Relaxed structures: WS2

Hydrostatic pressure was applied to WS2. The atoms and the lattice relaxed at each pressure.

WS2 (P63/mmc), at 1.5 GPa, relaxed in r2SCAN+D3(BJ) (VASP):
{"group": "P6_3/mmc", "cell": {"a": 3.157, "c": 12.143}, "sites": [["S", "4f", "1/3", "2/3", 0.6214], ["W", "2c", "1/3", "2/3", 0.25]]}

WS2 (P63/mmc), at 1.5 GPa, relaxed in rev-vdW-DF2 (Quantum ESPRESSO):
{"group": "P6_3/mmc", "cell": {"a": 3.159, "c": 12.136}, "sites": [["S", "4f", "1/3", "2/3", 0.6199], ["W", "2c", "1/3", "2/3", 0.25]]}

WS2 (P63/mmc), at 1.5 GPa, relaxed in LDA (VASP):
{"group": "P6_3/mmc", "cell": {"a": 3.119, "c": 11.916}, "sites": [["S", "4f", "1/3", "2/3", 0.6184], ["W", "2c", "1/3", "2/3", 0.25]]}

WS2 (P63/mmc), at 1.5 GPa, relaxed in vdW-DF-C09 (SIESTA):
{"group": "P6_3/mmc", "cell": {"a": 3.146, "c": 11.902}, "sites": [["S", "4f", "1/3", "2/3", 0.6168], ["W", "2c", "1/3", "2/3", 0.25]]}

WS2 (P63/mmc), at 3 GPa, relaxed in r2SCAN+D3(BJ) (VASP):
{"group": "P6_3/mmc", "cell": {"a": 3.146, "c": 11.967}, "sites": [["S", "4f", "1/3", "2/3", 0.6194], ["W", "2c", "1/3", "2/3", 0.25]]}

WS2 (P63/mmc), at 3 GPa, relaxed in LDA (VASP):
{"group": "P6_3/mmc", "cell": {"a": 3.108, "c": 11.751}, "sites": [["S", "4f", "1/3", "2/3", 0.6164], ["W", "2c", "1/3", "2/3", 0.25]]}

WS2 (P63/mmc), at 3 GPa, relaxed in vdW-DF-C09 (SIESTA):
{"group": "P6_3/mmc", "cell": {"a": 3.134, "c": 11.747}, "sites": [["S", "4f", "1/3", "2/3", 0.615], ["W", "2c", "1/3", "2/3", 0.25]]}

WS2 (P63/mmc), at 4.5 GPa, relaxed in r2SCAN+D3(BJ) (VASP):
{"group": "P6_3/mmc", "cell": {"a": 3.135, "c": 11.829}, "sites": [["S", "4f", "1/3", "2/3", 0.6178], ["W", "2c", "1/3", "2/3", 0.25]]}

WS2 (P63/mmc), at 4.5 GPa, relaxed in rev-vdW-DF2 (Quantum ESPRESSO):
{"group": "P6_3/mmc", "cell": {"a": 3.136, "c": 11.817}, "sites": [["S", "4f", "1/3", "2/3", 0.6162], ["W", "2c", "1/3", "2/3", 0.25]]}

WS2 (P63/mmc), at 4.5 GPa, relaxed in LDA (VASP):
{"group": "P6_3/mmc", "cell": {"a": 3.098, "c": 11.625}, "sites": [["S", "4f", "1/3", "2/3", 0.6148], ["W", "2c", "1/3", "2/3", 0.25]]}

WS2 (P63/mmc), at 4.5 GPa, relaxed in r2SCAN+rVV10 (VASP):
{"group": "P6_3/mmc", "cell": {"a": 3.134, "c": 11.874}, "sites": [["S", "4f", "1/3", "2/3", 0.6182], ["W", "2c", "1/3", "2/3", 0.25]]}

WS2 (P63/mmc), at 4.5 GPa, relaxed in vdW-DF-C09 (SIESTA):
{"group": "P6_3/mmc", "cell": {"a": 3.124, "c": 11.644}, "sites": [["S", "4f", "1/3", "2/3", 0.6137], ["W", "2c", "1/3", "2/3", 0.25]]}
